Relaxed structures: TiCo2Be

The amount of W in TiCo2Be was varied, by putting it in place of one Ti atom in cells of 32 and 16 atoms. In each cell the atoms and the lattice relaxed.

W substituting for Ti in TiCo2Be (Fm-3m), 12.5% W, relaxed in PBE (Quantum ESPRESSO):
{"group": "Fm-3m", "cell": {"a": 11.184}, "sites": [["Be", "8c", 0.25, 0.25, 0.25], ["Be", "24e", 0, 0, 0.2493], ["Co", "32f", 0.1248, 0.1248, 0.3752], ["Co", "32f", 0.1254, 0.1254, 0.1254], ["Ti", "4a", 0, 0, 0], ["Ti", "24d", 0, 0.25, 0.25], ["W", "4b", 0, 0, 0.5]]}

W substituting for Ti in TiCo2Be (Fm-3m), 12.5% W, relaxed in PBEsol (VASP):
{"group": "Fm-3m", "cell": {"a": 11.06}, "sites": [["Be", "8c", 0.25, 0.25, 0.25], ["Be", "24e", 0, 0, 0.2493], ["Co", "32f", 0.1249, 0.1249, 0.3751], ["Co", "32f", 0.1254, 0.1254, 0.1254], ["Ti", "4a", 0, 0, 0], ["Ti", "24d", 0, 0.25, 0.25], ["W", "4b", 0, 0, 0.5]]}

W substituting for Ti in TiCo2Be (Fm-3m), 25% W, relaxed in PBE (Quantum ESPRESSO):
{"group": "Pm-3m", "cell": {"a": 5.605}, "sites": [["Be", "1a", 0, 0, 0], ["Be", "3c", 0, 0.5, 0.5], ["Co", "8g", 0.2498, 0.2498, 0.2498], ["Ti", "3d", 0, 0, 0.5], ["W", "1b", 0.5, 0.5, 0.5]]}

W substituting for Ti in TiCo2Be (Fm-3m), 25% W, relaxed in PBEsol (VASP):
{"group": "Pm-3m", "cell": {"a": 5.542}, "sites": [["Be", "1a", 0, 0, 0], ["Be", "3c", 0, 0.5, 0.5], ["Co", "8g", 0.2495, 0.2495, 0.2495], ["Ti", "3d", 0, 0, 0.5], ["W", "1b", 0.5, 0.5, 0.5]]}
